Relaxed structures: AuAlS2

Biaxial strain was applied to AuAlS2 in the (001) plane. Positive strain is tensile. Indices refer to the conventional cell of the ordered crystal (C2/c). The atoms and the rest of the lattice relaxed, so that the only stress is the imposed one.

AuAlS2 (C2/c), relaxed in PBEsol+D3 (GPAW):
{"group": "C2/c", "cell": {"a": 14.466, "b": 3.503, "c": 6.031, "beta": 107.43}, "sites": [["Al", "4d", 0.25, 0.25, 0.5], ["Au", "4a", 0, 0, 0], ["S", "8f", 0.1568, 0.2336, 0.103]]}

AuAlS2 (C2/c), -1.5% biaxial strain in the (001) plane, relaxed in r2SCAN (our DFT code):
{"group": "C2/c", "cell": {"a": 14.294, "b": 3.501, "c": 6.195, "beta": 105.3}, "sites": [["Al", "4c", 0.25, 0.25, 0], ["Au", "4a", 0, 0, 0], ["S", "8f", 0.1574, 0.2297, 0.6132]]}

AuAlS2 (C2/c), -1.5% biaxial strain in the (001) plane, relaxed in PBEsol (our DFT code):
{"group": "C2/c", "cell": {"a": 14.204, "b": 3.478, "c": 6.148, "beta": 105.12}, "sites": [["Al", "4c", 0.25, 0.25, 0], ["Au", "4a", 0, 0, 0], ["S", "8f", 0.1567, 0.2325, 0.6139]]}

AuAlS2 (C2/c), -1.5% biaxial strain in the (001) plane, relaxed in PBEsol+D3 (GPAW):
{"group": "C2/c", "cell": {"a": 14.249, "b": 3.451, "c": 6.071, "beta": 105.29}, "sites": [["Al", "4c", 0.25, 0.25, 0], ["Au", "4a", 0, 0, 0], ["S", "8f", 0.1568, 0.236, 0.6126]]}

AuAlS2 (C2/c), -0.75% biaxial strain in the (001) plane, relaxed in r2SCAN (our DFT code):
{"group": "C2/c", "cell": {"a": 14.404, "b": 3.528, "c": 6.175, "beta": 106.3}, "sites": [["Al", "4c", 0.25, 0.25, 0], ["Au", "4a", 0, 0, 0], ["S", "8f", 0.1575, 0.2282, 0.6093]]}

AuAlS2 (C2/c), -0.75% biaxial strain in the (001) plane, relaxed in PBEsol (our DFT code):
{"group": "C2/c", "cell": {"a": 14.313, "b": 3.504, "c": 6.126, "beta": 106.15}, "sites": [["Al", "4d", 0.25, 0.25, 0.5], ["Au", "4a", 0, 0, 0], ["S", "8f", 0.1567, 0.2312, 0.1096]]}

AuAlS2 (C2/c), -0.75% biaxial strain in the (001) plane, relaxed in PBEsol+D3 (GPAW):
{"group": "C2/c", "cell": {"a": 14.357, "b": 3.477, "c": 6.049, "beta": 106.38}, "sites": [["Al", "4c", 0.25, 0.25, 0], ["Au", "4a", 0, 0, 0], ["S", "8f", 0.1568, 0.2348, 0.6077]]}

AuAlS2 (C2/c), +0.75% biaxial strain in the (001) plane, relaxed in r2SCAN (our DFT code):
{"group": "C2/c", "cell": {"a": 14.622, "b": 3.581, "c": 6.14, "beta": 108.16}, "sites": [["Al", "4c", 0.25, 0.25, 0], ["Au", "4a", 0, 0, 0], ["S", "8f", 0.1575, 0.2251, 0.6023]]}

AuAlS2 (C2/c), +0.75% biaxial strain in the (001) plane, relaxed in PBEsol (our DFT code):
{"group": "C2/c", "cell": {"a": 14.529, "b": 3.557, "c": 6.088, "beta": 108.08}, "sites": [["Al", "4d", 0.25, 0.25, 0.5], ["Au", "4a", 0, 0, 0], ["S", "8f", 0.1567, 0.2281, 0.1015]]}

AuAlS2 (C2/c), +0.75% biaxial strain in the (001) plane, relaxed in PBEsol+D3 (GPAW):
{"group": "C2/c", "cell": {"a": 14.574, "b": 3.53, "c": 6.016, "beta": 108.42}, "sites": [["Al", "4c", 0.25, 0.25, 0], ["Au", "4a", 0, 0, 0], ["S", "8f", 0.1567, 0.2322, 0.5987]]}

AuAlS2 (C2/c), +1.5% biaxial strain in the (001) plane, relaxed in r2SCAN (our DFT code):
{"group": "C2/c", "cell": {"a": 14.731, "b": 3.608, "c": 6.125, "beta": 109.03}, "sites": [["Al", "4c", 0.25, 0.25, 0], ["Au", "4a", 0, 0, 0], ["S", "8f", 0.1574, 0.2234, 0.5992]]}

AuAlS2 (C2/c), +1.5% biaxial strain in the (001) plane, relaxed in PBEsol (our DFT code):
{"group": "C2/c", "cell": {"a": 14.638, "b": 3.584, "c": 6.072, "beta": 109.0}, "sites": [["Al", "4c", 0.25, 0.25, 0], ["Au", "4a", 0, 0, 0], ["S", "8f", 0.1566, 0.2263, 0.5979]]}

AuAlS2 (C2/c), +1.5% biaxial strain in the (001) plane, relaxed in PBEsol+D3 (GPAW):
{"group": "C2/c", "cell": {"a": 14.684, "b": 3.556, "c": 6.003, "beta": 109.33}, "sites": [["Al", "4c", 0.25, 0.25, 0], ["Au", "4a", 0, 0, 0], ["S", "8f", 0.1566, 0.2307, 0.5948]]}

AuAlS2 (C2/c), +1.5% biaxial strain in the (001) plane, other dimensions held, relaxed in r2SCAN (our DFT code):
{"group": "C2/c", "cell": {"a": 14.73, "b": 3.608, "c": 6.165, "beta": 107.48}, "sites": [["Al", "4c", 0.25, 0.25, 0], ["Au", "4a", 0, 0, 0], ["S", "8f", 0.1576, 0.2208, 0.6045]]}

AuAlS2 (C2/c), +1.5% biaxial strain in the (001) plane, other dimensions held, relaxed in PBEsol (our DFT code):
{"group": "C2/c", "cell": {"a": 14.637, "b": 3.584, "c": 6.114, "beta": 107.37}, "sites": [["Al", "4c", 0.25, 0.25, 0], ["Au", "4a", 0, 0, 0], ["S", "8f", 0.1568, 0.2235, 0.6038]]}

AuAlS2 (C2/c), +1.5% biaxial strain in the (001) plane, other dimensions held, relaxed in PBEsol+D3 (GPAW):
{"group": "C2/c", "cell": {"a": 14.682, "b": 3.556, "c": 6.04, "beta": 107.67}, "sites": [["Al", "4c", 0.25, 0.25, 0], ["Au", "4a", 0, 0, 0], ["S", "8f", 0.1568, 0.228, 0.6012]]}
